Y8C2BiAs3 (Amm2)

Y8C2BiAs3 was modelled from Y4CSb2 (I4/mmm) by replacing 25% of the Sb by Bi in an ordered pattern, then replacing Sb by As.

How was it computed?
Our DFT code relaxed the cell in r2SCAN, with our DFT code's soft PAW datasets, plane waves to 500 eV, Gaussian smearing of 0.1 eV. That geometry also served for the hybrid HSE06 (our DFT code). A copy was also relaxed with PBEsol (our DFT code).

Computing times, on virtual CPUs of a shared AMD EPYC server
Method | k-points | One run
r2SCAN (our DFT code) | 5×5×5 | 86 s on 1 CPU
r2SCAN (VASP) | 5×5×5 | not given
PBEsol (our DFT code) | 5×5×5 | 60 s on 1 CPU
r2SCAN+SOC (our DFT code) | 5×5×5 | 85 s on 4 CPUs
HSE06 (our DFT code) | 5×5×5 | 97 s on 8 CPUs
One run is the wall time to compute the 14-atom cell from scratch, at fixed geometry with those k-points, plus any analysis of its bands, orbitals and charges, which differs between methods.

A machine-learned potential finds that this structure, once disturbed, distorts and gains at least 21 meV per atom. The formation energy's elemental references include diamond-cubic C. HSE06 tends to make a metal's bands too wide and its moments too large, so a GGA is often nearer to measurement. The density of states is a broadened average over interpolated bands, and can be 20% or more from the value at the Fermi level itself.

Where are the atoms?
The crystal is orthorhombic (Amm2). Its primitive cell in fractional coordinates:
a, b, c = 6.683, 6.686, 8.27 Å; α, β, γ = 90°, 113.83°, 90°
C 0.9985 0 0.9969
C 0.5037 0.5 0.0074
Y 0.2521 0.7558 0.9944
Y 0.7423 0.2442 0.9944
Y 0.7423 0.7558 0.9944
Y 0.2521 0.2442 0.9944
Y 0.3422 0.5 0.6844
Y 0.8334 0 0.6669
Y 0.1643 0 0.3287
Y 0.6656 0.5 0.3313
Bi 0.1421 0.5 0.2842
As 0.6374 0 0.2747
As 0.3606 0 0.7212
As 0.8633 0.5 0.7266

What does the calculation predict?
Property | r2SCAN | HSE06 | PBEsol
Formation energy (eV/atom) | −0.982 | n/a | −0.843
Volume per atom (Å³) | 24.15 | n/a | 23.39
Density of states within 0.4 eV of E_F (states/eV per atom) | 0.66 | 0.60 | 0.68
Highest phonon at Γ (cm⁻¹) | n/a | n/a | 565

It has no band gap in r2SCAN, and the states at the Fermi level are mainly Y d. It has none in HSE06 either.

What is known of its stability?
At 0 K, PBEsol finds it unstable, with imaginary vibration at the zone centre (down to 55i cm⁻¹).